Pt3Pd3Ag3CdIn2 (Cmm2)

This crystal was modelled from PtPdAgGa (P4mm) by replacing 66.7% of the Ga by In in an ordered pattern, then replacing Ga by Cd.

Structure relaxed by PBEsol in our DFT code. Relaxed separately: the hybrid HSE06 (our DFT code), the machine-learned potential PET-OMat-S and r2SCAN (our DFT code).

Computing times, on virtual CPUs of a shared AMD EPYC server
Method | k-points | One run
PBEsol (our DFT code) | 8×8×5 | 2.9 min on 1 CPU
MS-B86bl (VASP) | 8×8×5 | not given
r2SCAN (our DFT code) | 8×8×5 | 2.5 min on 1 CPU
HSEsol (our DFT code) | 8×8×5 | 87 s on 16 CPUs
HSE06 (our DFT code) | 8×8×5 | 76 s on 16 CPUs
PET-OMat-S | n/a | under 1 s on 1 CPU
One run is the wall time to compute the 12-atom cell from scratch, at fixed geometry with those k-points, plus any analysis of its bands, orbitals and charges, which differs between methods.

HSE06 tends to make a metal's bands too wide and its moments too large, so a GGA is often nearer to measurement. The density of states is a broadened average over interpolated bands, and can be 20% or more from the value at the Fermi level itself.

{"space_group": "Cmm2 (No. 35)", "abc_angstrom": [4.204, 12.64, 7.335], "angles": [90, 90, 90], "sites": [["In", "4e", 0, 0.1631, 0.2171], ["Cd", "2b", 0, 0.5, 0.2156], ["Pd", "4e", 0, 0.3315, 0.9735], ["Pd", "2a", 0, 0, 0.9689], ["Ag", "4e", 0, 0.1667, 0.7211], ["Ag", "2b", 0, 0.5, 0.7211], ["Pt", "4e", 0, 0.3321, 0.4648], ["Pt", "2a", 0, 0, 0.469]]}

Property | PBEsol | HSE06 | PET-OMat-S | r2SCAN
Formation energy (eV/atom) | −0.269 | −0.400 | −0.269 | −0.317
Volume per atom (Å³) | 16.24 | 16.75 | 17.15 | 16.66
Bulk modulus (GPa) | 162 | n/a | 131 | 148
Density of states within 0.4 eV of E_F (states/eV per atom) | 0.28 | 0.23 | n/a | 0.27
Shear modulus (GPa) | 52 | n/a | 45 | 47
Debye temperature from elasticity (K) | 260 | n/a | 244 | 248
Highest phonon at Γ (cm⁻¹) | 194 | n/a | 179 | 186

It has no band gap in PBEsol. It has none in HSEsol or HSE06 either.

At 0 K, PBEsol finds no imaginary vibration at the zone centre.